Relaxed structures: ZnSiN2

Biaxial strain was applied to ZnSiN2 in the (0001) plane. Positive strain is tensile. Indices refer to the conventional cell of the ordered crystal (R3m). The atoms and the rest of the lattice relaxed, so that the only stress is the imposed one.

ZnSiN2 (R3m), relaxed in revPBE+D3(BJ) (SIESTA):
{"group": "R3m", "cell": {"a": 3.045, "c": 15.579}, "sites": [["N", "3a", 0, 0, 0.1321], ["N", "3a", 0, 0, 0.6128], ["Si", "3a", 0, 0, 0.5068], ["Zn", "3a", 0, 0, 0.9983]]}

ZnSiN2 (R3m), -1.5% biaxial strain in the (0001) plane, relaxed in PBEsol (Quantum ESPRESSO):
{"group": "R3m", "cell": {"a": 3.01, "c": 15.601}, "sites": [["N", "3a", 0, 0, 0.132], ["N", "3a", 0, 0, 0.6125], ["Si", "3a", 0, 0, 0.507], ["Zn", "3a", 0, 0, 0.9985]]}

ZnSiN2 (R3m), -1.5% biaxial strain in the (0001) plane, relaxed in revPBE+D3(BJ) (SIESTA):
{"group": "R3m", "cell": {"a": 2.999, "c": 15.691}, "sites": [["N", "3a", 0, 0, 0.3881], ["N", "3a", 0, 0, 0.8684], ["Si", "3a", 0, 0, 0.493], ["Zn", "3a", 0, 0, 0.0006]]}

ZnSiN2 (R3m), -3% biaxial strain in the (0001) plane, relaxed in PBEsol (Quantum ESPRESSO):
{"group": "R3m", "cell": {"a": 2.964, "c": 15.727}, "sites": [["N", "3a", 0, 0, 0.1315], ["N", "3a", 0, 0, 0.6116], ["Si", "3a", 0, 0, 0.5072], ["Zn", "3a", 0, 0, 0.9997]]}

ZnSiN2 (R3m), -3% biaxial strain in the (0001) plane, relaxed in revPBE+D3(BJ) (SIESTA):
{"group": "R3m", "cell": {"a": 2.953, "c": 15.81}, "sites": [["N", "3a", 0, 0, 0.389], ["N", "3a", 0, 0, 0.8689], ["Si", "3a", 0, 0, 0.4927], ["Zn", "3a", 0, 0, 0.9994]]}

ZnSiN2 (R3m), -4.5% biaxial strain in the (0001) plane, relaxed in PBEsol (Quantum ESPRESSO):
{"group": "R3m", "cell": {"a": 2.918, "c": 15.855}, "sites": [["N", "3a", 0, 0, 0.3893], ["N", "3a", 0, 0, 0.8691], ["Si", "3a", 0, 0, 0.4925], ["Zn", "3a", 0, 0, 0.9991]]}

ZnSiN2 (R3m), -4.5% biaxial strain in the (0001) plane, relaxed in revPBE+D3(BJ) (SIESTA):
{"group": "R3m", "cell": {"a": 2.908, "c": 15.93}, "sites": [["N", "3a", 0, 0, 0.1306], ["N", "3a", 0, 0, 0.6101], ["Si", "3a", 0, 0, 0.5076], ["Zn", "3a", 0, 0, 0.0017]]}

ZnSiN2 (R3m), -4.5% biaxial strain in the (0001) plane, other dimensions held, relaxed in PBEsol (Quantum ESPRESSO):
{"group": "R3m", "cell": {"a": 2.918, "c": 15.478}, "sites": [["N", "3a", 0, 0, 0.3883], ["N", "3a", 0, 0, 0.8693], ["Si", "3a", 0, 0, 0.4933], ["Zn", "3a", 0, 0, 0.9991]]}

ZnSiN2 (R3m), -4.5% biaxial strain in the (0001) plane, other dimensions held, relaxed in revPBE+D3(BJ) (SIESTA):
{"group": "R3m", "cell": {"a": 2.908, "c": 15.58}, "sites": [["N", "3a", 0, 0, 0.1305], ["N", "3a", 0, 0, 0.611], ["Si", "3a", 0, 0, 0.5068], ["Zn", "3a", 0, 0, 0.0017]]}
